Relaxed structures: AlIn3P3Sb

A uniaxial stress strained AlIn3P3Sb along [100]. Positive strain is tensile. Indices refer to the conventional cell of the ordered crystal (Pm). The atoms and the rest of the lattice relaxed, so that the only stress is the imposed one.

AlIn3P3Sb (Pm), relaxed in r2SCAN (our DFT code):
{"group": "Pm", "cell": {"a": 5.945, "b": 4.197, "c": 8.458, "beta": 90.29}, "sites": [["Al", "1a", 0.0118, 0, 0.2305], ["In", "1a", 0.0117, 0, 0.7682], ["In", "1b", 0.46, 0.5, 0.4936], ["In", "1b", 0.5119, 0.5, 0.0085], ["P", "1a", 0.7616, 0, 0.013], ["P", "1b", 0.2228, 0.5, 0.237], ["P", "1b", 0.2589, 0.5, 0.7611], ["Sb", "1a", 0.7613, 0, 0.4881]]}

AlIn3P3Sb (Pm), relaxed in r2SCAN+SOC (our DFT code):
{"group": "Pm", "cell": {"a": 5.944, "b": 4.195, "c": 8.456, "beta": 90.29}, "sites": [["Al", "1a", 0.0119, 0, 0.2305], ["In", "1a", 0.0116, 0, 0.7682], ["In", "1b", 0.46, 0.5, 0.4936], ["In", "1b", 0.5119, 0.5, 0.0085], ["P", "1a", 0.7616, 0, 0.013], ["P", "1b", 0.223, 0.5, 0.2371], ["P", "1b", 0.2588, 0.5, 0.7611], ["Sb", "1a", 0.7613, 0, 0.4882]]}

AlIn3P3Sb (Pm), relaxed in LDA (CP2K):
{"group": "Pm", "cell": {"a": 5.871, "b": 4.154, "c": 8.359, "beta": 90.26}, "sites": [["Al", "1a", 0.0123, 0, 0.231], ["In", "1a", 0.0113, 0, 0.7682], ["In", "1b", 0.4606, 0.5, 0.4933], ["In", "1b", 0.5119, 0.5, 0.0082], ["P", "1a", 0.7611, 0, 0.0132], ["P", "1b", 0.2229, 0.5, 0.237], ["P", "1b", 0.2586, 0.5, 0.7607], ["Sb", "1a", 0.7613, 0, 0.4884]]}

AlIn3P3Sb (Pm), -2.4% uniaxial strain along [100], relaxed in r2SCAN (our DFT code):
{"group": "Pm", "cell": {"a": 5.802, "b": 4.232, "c": 8.53, "beta": 90.28}, "sites": [["Al", "1a", 0.0122, 0, 0.2304], ["In", "1a", 0.0119, 0, 0.7684], ["In", "1b", 0.4593, 0.5, 0.4934], ["In", "1b", 0.5118, 0.5, 0.0085], ["P", "1a", 0.7613, 0, 0.013], ["P", "1b", 0.2219, 0.5, 0.2373], ["P", "1b", 0.2592, 0.5, 0.7607], ["Sb", "1a", 0.7624, 0, 0.4883]]}

AlIn3P3Sb (Pm), -2.4% uniaxial strain along [100], relaxed in PBEsol (our DFT code):
{"group": "Pm", "cell": {"a": 5.771, "b": 4.217, "c": 8.493, "beta": 90.28}, "sites": [["Al", "1a", 0.013, 0, 0.2304], ["In", "1a", 0.0119, 0, 0.7687], ["In", "1b", 0.4588, 0.5, 0.4935], ["In", "1b", 0.5119, 0.5, 0.0083], ["P", "1a", 0.7605, 0, 0.0126], ["P", "1b", 0.2223, 0.5, 0.2372], ["P", "1b", 0.2589, 0.5, 0.7607], ["Sb", "1a", 0.7626, 0, 0.4886]]}

AlIn3P3Sb (Pm), -2.4% uniaxial strain along [100], relaxed in r2SCAN+SOC (our DFT code):
{"group": "Pm", "cell": {"a": 5.801, "b": 4.23, "c": 8.528, "beta": 90.28}, "sites": [["Al", "1a", 0.0122, 0, 0.2304], ["In", "1a", 0.0118, 0, 0.7684], ["In", "1b", 0.4593, 0.5, 0.4935], ["In", "1b", 0.5118, 0.5, 0.0085], ["P", "1a", 0.7613, 0, 0.0129], ["P", "1b", 0.222, 0.5, 0.2373], ["P", "1b", 0.2592, 0.5, 0.7607], ["Sb", "1a", 0.7624, 0, 0.4883]]}

AlIn3P3Sb (Pm), -2.4% uniaxial strain along [100], relaxed in HSE06 (VASP):
{"group": "Pm", "cell": {"a": 5.8, "b": 4.225, "c": 8.511, "beta": 90.29}, "sites": [["Al", "1a", 0.0121, 0, 0.2304], ["In", "1a", 0.0121, 0, 0.7683], ["In", "1b", 0.4595, 0.5, 0.4935], ["In", "1b", 0.5119, 0.5, 0.0086], ["P", "1a", 0.761, 0, 0.0127], ["P", "1b", 0.2225, 0.5, 0.2374], ["P", "1b", 0.2591, 0.5, 0.7607], ["Sb", "1a", 0.7619, 0, 0.4884]]}

AlIn3P3Sb (Pm), -2.4% uniaxial strain along [100], relaxed in LDA (CP2K):
{"group": "Pm", "cell": {"a": 5.729, "b": 4.189, "c": 8.431, "beta": 90.25}, "sites": [["Al", "1a", 0.0127, 0, 0.231], ["In", "1a", 0.0115, 0, 0.7685], ["In", "1b", 0.46, 0.5, 0.4931], ["In", "1b", 0.5117, 0.5, 0.0081], ["P", "1a", 0.7608, 0, 0.0131], ["P", "1b", 0.2218, 0.5, 0.2373], ["P", "1b", 0.259, 0.5, 0.7603], ["Sb", "1a", 0.7625, 0, 0.4885]]}

AlIn3P3Sb (Pm), -1.2% uniaxial strain along [100], relaxed in r2SCAN (our DFT code):
{"group": "Pm", "cell": {"a": 5.874, "b": 4.214, "c": 8.494, "beta": 90.29}, "sites": [["Al", "1a", 0.012, 0, 0.2305], ["In", "1a", 0.0118, 0, 0.7683], ["In", "1b", 0.4597, 0.5, 0.4935], ["In", "1b", 0.5119, 0.5, 0.0085], ["P", "1a", 0.7615, 0, 0.013], ["P", "1b", 0.2224, 0.5, 0.2372], ["P", "1b", 0.259, 0.5, 0.7609], ["Sb", "1a", 0.7618, 0, 0.4882]]}

AlIn3P3Sb (Pm), -1.2% uniaxial strain along [100], relaxed in PBEsol (our DFT code):
{"group": "Pm", "cell": {"a": 5.842, "b": 4.199, "c": 8.456, "beta": 90.29}, "sites": [["Al", "1a", 0.0129, 0, 0.2304], ["In", "1a", 0.0118, 0, 0.7686], ["In", "1b", 0.4592, 0.5, 0.4936], ["In", "1b", 0.512, 0.5, 0.0083], ["P", "1a", 0.7607, 0, 0.0126], ["P", "1b", 0.2229, 0.5, 0.2371], ["P", "1b", 0.2587, 0.5, 0.7609], ["Sb", "1a", 0.7619, 0, 0.4885]]}

AlIn3P3Sb (Pm), -1.2% uniaxial strain along [100], relaxed in r2SCAN+SOC (our DFT code):
{"group": "Pm", "cell": {"a": 5.872, "b": 4.212, "c": 8.491, "beta": 90.29}, "sites": [["Al", "1a", 0.0121, 0, 0.2305], ["In", "1a", 0.0117, 0, 0.7683], ["In", "1b", 0.4597, 0.5, 0.4936], ["In", "1b", 0.5119, 0.5, 0.0085], ["P", "1a", 0.7614, 0, 0.0129], ["P", "1b", 0.2225, 0.5, 0.2372], ["P", "1b", 0.259, 0.5, 0.7609], ["Sb", "1a", 0.7618, 0, 0.4882]]}

AlIn3P3Sb (Pm), -1.2% uniaxial strain along [100], relaxed in HSE06 (VASP):
{"group": "Pm", "cell": {"a": 5.871, "b": 4.208, "c": 8.475, "beta": 90.3}, "sites": [["Al", "1a", 0.012, 0, 0.2305], ["In", "1a", 0.0119, 0, 0.7682], ["In", "1b", 0.4598, 0.5, 0.4936], ["In", "1b", 0.5119, 0.5, 0.0086], ["P", "1a", 0.7612, 0, 0.0127], ["P", "1b", 0.223, 0.5, 0.2373], ["P", "1b", 0.2588, 0.5, 0.7609], ["Sb", "1a", 0.7614, 0, 0.4883]]}

AlIn3P3Sb (Pm), -1.2% uniaxial strain along [100], relaxed in LDA (CP2K):
{"group": "Pm", "cell": {"a": 5.8, "b": 4.171, "c": 8.394, "beta": 90.26}, "sites": [["Al", "1a", 0.0125, 0, 0.231], ["In", "1a", 0.0114, 0, 0.7683], ["In", "1b", 0.4603, 0.5, 0.4932], ["In", "1b", 0.5118, 0.5, 0.0081], ["P", "1a", 0.761, 0, 0.0132], ["P", "1b", 0.2224, 0.5, 0.2372], ["P", "1b", 0.2588, 0.5, 0.7605], ["Sb", "1a", 0.7619, 0, 0.4884]]}

AlIn3P3Sb (Pm), +1.2% uniaxial strain along [100], relaxed in r2SCAN (our DFT code):
{"group": "Pm", "cell": {"a": 6.016, "b": 4.18, "c": 8.424, "beta": 90.3}, "sites": [["Al", "1a", 0.0116, 0, 0.2306], ["In", "1a", 0.0116, 0, 0.7681], ["In", "1b", 0.4603, 0.5, 0.4936], ["In", "1b", 0.512, 0.5, 0.0085], ["P", "1a", 0.7618, 0, 0.013], ["P", "1b", 0.2232, 0.5, 0.2369], ["P", "1b", 0.2587, 0.5, 0.7612], ["Sb", "1a", 0.7608, 0, 0.4881]]}

AlIn3P3Sb (Pm), +1.2% uniaxial strain along [100], relaxed in PBEsol (our DFT code):
{"group": "Pm", "cell": {"a": 5.984, "b": 4.164, "c": 8.384, "beta": 90.3}, "sites": [["Al", "1a", 0.0125, 0, 0.2305], ["In", "1a", 0.0115, 0, 0.7684], ["In", "1b", 0.4598, 0.5, 0.4937], ["In", "1b", 0.5122, 0.5, 0.0084], ["P", "1a", 0.761, 0, 0.0127], ["P", "1b", 0.2239, 0.5, 0.2368], ["P", "1b", 0.2583, 0.5, 0.7613], ["Sb", "1a", 0.7608, 0, 0.4883]]}

AlIn3P3Sb (Pm), +1.2% uniaxial strain along [100], relaxed in r2SCAN+SOC (our DFT code):
{"group": "Pm", "cell": {"a": 6.015, "b": 4.179, "c": 8.421, "beta": 90.3}, "sites": [["Al", "1a", 0.0117, 0, 0.2306], ["In", "1a", 0.0115, 0, 0.768], ["In", "1b", 0.4603, 0.5, 0.4937], ["In", "1b", 0.512, 0.5, 0.0085], ["P", "1a", 0.7617, 0, 0.013], ["P", "1b", 0.2233, 0.5, 0.2369], ["P", "1b", 0.2586, 0.5, 0.7612], ["Sb", "1a", 0.7608, 0, 0.4881]]}

AlIn3P3Sb (Pm), +1.2% uniaxial strain along [100], relaxed in HSE06 (VASP):
{"group": "Pm", "cell": {"a": 6.014, "b": 4.174, "c": 8.406, "beta": 90.31}, "sites": [["Al", "1a", 0.0116, 0, 0.2306], ["In", "1a", 0.0117, 0, 0.768], ["In", "1b", 0.4605, 0.5, 0.4937], ["In", "1b", 0.512, 0.5, 0.0086], ["P", "1a", 0.7615, 0, 0.0128], ["P", "1b", 0.2238, 0.5, 0.237], ["P", "1b", 0.2585, 0.5, 0.7612], ["Sb", "1a", 0.7603, 0, 0.4882]]}

AlIn3P3Sb (Pm), +1.2% uniaxial strain along [100], relaxed in LDA (CP2K):
{"group": "Pm", "cell": {"a": 5.941, "b": 4.137, "c": 8.324, "beta": 90.27}, "sites": [["Al", "1a", 0.0121, 0, 0.2311], ["In", "1a", 0.0112, 0, 0.7681], ["In", "1b", 0.461, 0.5, 0.4934], ["In", "1b", 0.5119, 0.5, 0.0082], ["P", "1a", 0.7613, 0, 0.0132], ["P", "1b", 0.2234, 0.5, 0.2369], ["P", "1b", 0.2584, 0.5, 0.7609], ["Sb", "1a", 0.7608, 0, 0.4883]]}

AlIn3P3Sb (Pm), +2.4% uniaxial strain along [100], relaxed in r2SCAN (our DFT code):
{"group": "Pm", "cell": {"a": 6.088, "b": 4.164, "c": 8.391, "beta": 90.31}, "sites": [["Al", "1a", 0.0115, 0, 0.2307], ["In", "1a", 0.0115, 0, 0.7679], ["In", "1b", 0.4606, 0.5, 0.4936], ["In", "1b", 0.5121, 0.5, 0.0085], ["P", "1a", 0.762, 0, 0.013], ["P", "1b", 0.2235, 0.5, 0.2368], ["P", "1b", 0.2586, 0.5, 0.7613], ["Sb", "1a", 0.7603, 0, 0.488]]}

AlIn3P3Sb (Pm), +2.4% uniaxial strain along [100], relaxed in PBEsol (our DFT code):
{"group": "Pm", "cell": {"a": 6.055, "b": 4.147, "c": 8.352, "beta": 90.31}, "sites": [["Al", "1a", 0.0123, 0, 0.2305], ["In", "1a", 0.0115, 0, 0.7683], ["In", "1b", 0.46, 0.5, 0.4938], ["In", "1b", 0.5122, 0.5, 0.0084], ["P", "1a", 0.7612, 0, 0.0127], ["P", "1b", 0.2244, 0.5, 0.2366], ["P", "1b", 0.2582, 0.5, 0.7615], ["Sb", "1a", 0.7603, 0, 0.4882]]}

AlIn3P3Sb (Pm), +2.4% uniaxial strain along [100], relaxed in r2SCAN+SOC (our DFT code):
{"group": "Pm", "cell": {"a": 6.086, "b": 4.163, "c": 8.388, "beta": 90.31}, "sites": [["Al", "1a", 0.0115, 0, 0.2306], ["In", "1a", 0.0115, 0, 0.7679], ["In", "1b", 0.4606, 0.5, 0.4937], ["In", "1b", 0.512, 0.5, 0.0085], ["P", "1a", 0.7619, 0, 0.013], ["P", "1b", 0.2237, 0.5, 0.2368], ["P", "1b", 0.2585, 0.5, 0.7614], ["Sb", "1a", 0.7603, 0, 0.4881]]}

AlIn3P3Sb (Pm), +2.4% uniaxial strain along [100], relaxed in HSE06 (VASP):
{"group": "Pm", "cell": {"a": 6.085, "b": 4.158, "c": 8.373, "beta": 90.31}, "sites": [["Al", "1a", 0.0114, 0, 0.2307], ["In", "1a", 0.0117, 0, 0.7679], ["In", "1b", 0.4607, 0.5, 0.4937], ["In", "1b", 0.5121, 0.5, 0.0086], ["P", "1a", 0.7617, 0, 0.0128], ["P", "1b", 0.2241, 0.5, 0.2369], ["P", "1b", 0.2584, 0.5, 0.7614], ["Sb", "1a", 0.7599, 0, 0.4881]]}

AlIn3P3Sb (Pm), +2.4% uniaxial strain along [100], relaxed in LDA (CP2K):
{"group": "Pm", "cell": {"a": 6.011, "b": 4.12, "c": 8.291, "beta": 90.28}, "sites": [["Al", "1a", 0.0119, 0, 0.2311], ["In", "1a", 0.0111, 0, 0.768], ["In", "1b", 0.4612, 0.5, 0.4934], ["In", "1b", 0.512, 0.5, 0.0082], ["P", "1a", 0.7614, 0, 0.0132], ["P", "1b", 0.2238, 0.5, 0.2368], ["P", "1b", 0.2583, 0.5, 0.7611], ["Sb", "1a", 0.7603, 0, 0.4882]]}

AlIn3P3Sb (Pm), +2.4% uniaxial strain along [100], other dimensions held, relaxed in r2SCAN (our DFT code):
{"group": "Pm", "cell": {"a": 6.088, "b": 4.197, "c": 8.459, "beta": 90.3}, "sites": [["Al", "1a", 0.011, 0, 0.2306], ["In", "1a", 0.0118, 0, 0.7679], ["In", "1b", 0.461, 0.5, 0.4937], ["In", "1b", 0.5118, 0.5, 0.0084], ["P", "1a", 0.7621, 0, 0.0129], ["P", "1b", 0.2235, 0.5, 0.2371], ["P", "1b", 0.2585, 0.5, 0.7611], ["Sb", "1a", 0.7603, 0, 0.4882]]}

AlIn3P3Sb (Pm), +2.4% uniaxial strain along [100], other dimensions held, relaxed in PBEsol (our DFT code):
{"group": "Pm", "cell": {"a": 6.055, "b": 4.181, "c": 8.42, "beta": 90.3}, "sites": [["Al", "1a", 0.0119, 0, 0.2304], ["In", "1a", 0.0118, 0, 0.7683], ["In", "1b", 0.4601, 0.5, 0.4938], ["In", "1b", 0.512, 0.5, 0.0083], ["P", "1a", 0.7613, 0, 0.0126], ["P", "1b", 0.2243, 0.5, 0.2369], ["P", "1b", 0.2582, 0.5, 0.7613], ["Sb", "1a", 0.7604, 0, 0.4884]]}

AlIn3P3Sb (Pm), +2.4% uniaxial strain along [100], other dimensions held, relaxed in r2SCAN+SOC (our DFT code):
{"group": "Pm", "cell": {"a": 6.086, "b": 4.195, "c": 8.456, "beta": 90.3}, "sites": [["Al", "1a", 0.0111, 0, 0.2306], ["In", "1a", 0.0117, 0, 0.7679], ["In", "1b", 0.461, 0.5, 0.4937], ["In", "1b", 0.5118, 0.5, 0.0084], ["P", "1a", 0.762, 0, 0.0129], ["P", "1b", 0.2236, 0.5, 0.2371], ["P", "1b", 0.2585, 0.5, 0.7611], ["Sb", "1a", 0.7603, 0, 0.4882]]}

AlIn3P3Sb (Pm), +2.4% uniaxial strain along [100], other dimensions held, relaxed in HSE06 (VASP):
{"group": "Pm", "cell": {"a": 6.085, "b": 4.191, "c": 8.44, "beta": 90.31}, "sites": [["Al", "1a", 0.011, 0, 0.2306], ["In", "1a", 0.012, 0, 0.7679], ["In", "1b", 0.4611, 0.5, 0.4938], ["In", "1b", 0.5118, 0.5, 0.0085], ["P", "1a", 0.7618, 0, 0.0126], ["P", "1b", 0.2241, 0.5, 0.2372], ["P", "1b", 0.2583, 0.5, 0.7612], ["Sb", "1a", 0.7598, 0, 0.4883]]}

AlIn3P3Sb (Pm), +2.4% uniaxial strain along [100], other dimensions held, relaxed in LDA (CP2K):
{"group": "Pm", "cell": {"a": 6.011, "b": 4.154, "c": 8.359, "beta": 90.27}, "sites": [["Al", "1a", 0.0115, 0, 0.231], ["In", "1a", 0.0114, 0, 0.768], ["In", "1b", 0.4614, 0.5, 0.4935], ["In", "1b", 0.5118, 0.5, 0.0081], ["P", "1a", 0.7615, 0, 0.013], ["P", "1b", 0.2239, 0.5, 0.2371], ["P", "1b", 0.2582, 0.5, 0.7609], ["Sb", "1a", 0.7603, 0, 0.4884]]}
